Orthorhombic Ag2CuIn from first principles

Ag2CuIn was built from Ag2CuSn (Pmn21; itself made from Ag3Sn by substitution) by replacing Sn by In.

Structure relaxed by r2SCAN in the program VASP. Relaxed separately: PBEsol (VASP) and the machine-learned potential PET-OMAD-S.

Computing times, on virtual CPUs of a shared server
Method | k-points | One run
r2SCAN (VASP) | 9×8×7 | not given
r2SCAN (GPAW) | 9×8×7 | 6.3 min on 8 CPUs
PBEsol (VASP) | 9×8×7 | not given
PET-OMAD-S | n/a | under 1 s on 1 CPU
One run is the wall time to compute the 8-atom cell from scratch, at fixed geometry with those k-points, plus any analysis of its bands, orbitals and charges, which differs between methods.

The density of states is a broadened average over interpolated bands, and can be 20% or more from the value at the Fermi level itself.

data_Ag2CuIn
_symmetry_space_group_name_H-M 'Pmn21'
_symmetry_Int_Tables_number 31
_cell_length_a 4.627
_cell_length_b 5.018
_cell_length_c 5.829
_cell_angle_alpha 90
_cell_angle_beta 90
_cell_angle_gamma 90
loop_
_atom_site_label
_atom_site_fract_x
_atom_site_fract_y
_atom_site_fract_z
Cu1 0 0.1727 0.251
Ag1 0 0.6738 0.5001
Ag2 0 0.1545 0.7491
In1 0 0.6724 0.9998

Method | Formation energy (eV/atom) | Volume per atom (Å³) | Bulk modulus (GPa) | Density of states at E_F (states/eV per atom)
r2SCAN | 0.013 | 16.92 | n/a | 0.31
PBEsol | −0.007 | 16.42 | n/a | 0.32
PET-OMAD-S | −0.004 | 16.35 | 102 | n/a

It has no band gap in r2SCAN.

At 0 K, PET-OMAD-S finds no imaginary vibration in a supercell of 64 atoms.